Computed properties of CdZnI3Br (P1)

CdZnI3Br was built from BeZnI4 (I222) by replacing 25% of the I by Br in an ordered pattern, then replacing Be by Cd.

We optimised the atoms and lattice with plane-wave rVV10 in our DFT code. For comparison we relaxed it with the hybrid HSE06+D3(BJ) (our DFT code) and the machine-learned potential MACE-MPA-0+D3(BJ).

Computing times, on virtual CPUs of a shared AMD EPYC server
Method | k-points | One run
rVV10 (our DFT code) | 7×7×9 | 2.5 min on 2 CPUs
r2SCAN+D3(BJ) (our DFT code) | 7×7×9 | 2.9 min on 2 CPUs
SCAN0 (VASP) | 3×3×3 | not given
HSE06+D3(BJ) (our DFT code) | 7×7×9 | 2.4 min on 12 CPUs
MACE-MPA-0+D3(BJ) | n/a | under 1 s on 1 CPU
One run is the wall time to compute the 6-atom cell from scratch, at fixed geometry with those k-points, plus any analysis of its bands, orbitals and charges, which differs between methods. Semilocal runs correct the energies, forces and stresses of SCAN0 (VASP) for a coarse k-mesh, and a single run's time leaves them out.

Spin-orbit coupling is left out of the properties listed below, though the crystal holds I. The formation energy's elemental references include the Br2 molecule and the I2 molecule. HSE06+D3(BJ) (our DFT code): In tests on layered crystals, this functional made a layer's own lattice about 1% too small, and put the layers about 3% too close. The geometry comes from the rVV10 functional, which tends to make lattice constants too large, by up to about 3%.

Property | rVV10 | HSE06+D3(BJ) | MACE-MPA-0+D3(BJ)
Band gap (eV) | 2.25 | 3.75 | n/a
Formation energy (eV/atom) | −0.915 | −0.991 | −0.902
Volume per atom (Å³) | 37.85 | 36.12 | 38.32
Bulk modulus (GPa) | 10 | n/a | 8

In rVV10 the gap is direct; the valence edge is mainly I p; the conduction edge is mainly Cd s and I p.

At 0 K, rVV10 finds no imaginary vibration at the zone centre.

data_CdZnI3Br
_symmetry_space_group_name_H-M 'P1'
_symmetry_Int_Tables_number 1
_cell_length_a 5.678
_cell_length_b 6.859
_cell_length_c 7.265
_cell_angle_alpha 117.02
_cell_angle_beta 112.1
_cell_angle_gamma 91.27
loop_
_atom_site_label
_atom_site_fract_x
_atom_site_fract_y
_atom_site_fract_z
Cd1 0.9899 0.4984 0.9984
Zn1 0.9934 0.9991 0.9954
Br1 0.6339 0.1026 0.7547
I1 0.1198 0.6396 0.7282
I2 0.3929 0.3601 0.2539
I3 0.87 0.9002 0.2694